Relaxed structures: TaNbRu2

Biaxial strain was applied to TaNbRu2 in the (001) plane. Positive strain is tensile. The atoms and the rest of the lattice relaxed, so that the only stress is the imposed one.

TaNbRu2 (P4/mmm), +0.75% biaxial strain in the (001) plane, relaxed in PBEsol (GPAW):
{"group": "P4/mmm", "cell": {"a": 3.054, "c": 6.708}, "sites": [["Nb", "1b", 0, 0, 0.5], ["Ru", "2h", 0.5, 0.5, 0.2335], ["Ta", "1a", 0, 0, 0]]}

TaNbRu2 (P4/mmm), +1.5% biaxial strain in the (001) plane, relaxed in PBEsol (GPAW):
{"group": "P4/mmm", "cell": {"a": 3.076, "c": 6.655}, "sites": [["Nb", "1b", 0, 0, 0.5], ["Ru", "2h", 0.5, 0.5, 0.2334], ["Ta", "1a", 0, 0, 0]]}

TaNbRu2 (P4/mmm), +2.25% biaxial strain in the (001) plane, relaxed in PBEsol (GPAW):
{"group": "P4/mmm", "cell": {"a": 3.099, "c": 6.598}, "sites": [["Nb", "1b", 0, 0, 0.5], ["Ru", "2h", 0.5, 0.5, 0.2336], ["Ta", "1a", 0, 0, 0]]}

TaNbRu2 (P4/mmm), +2.25% biaxial strain in the (001) plane, other dimensions held, relaxed in PBEsol (GPAW):
{"group": "P4/mmm", "cell": {"a": 3.099, "c": 6.77}, "sites": [["Nb", "1b", 0, 0, 0.5], ["Ru", "2h", 0.5, 0.5, 0.2311], ["Ta", "1a", 0, 0, 0]]}
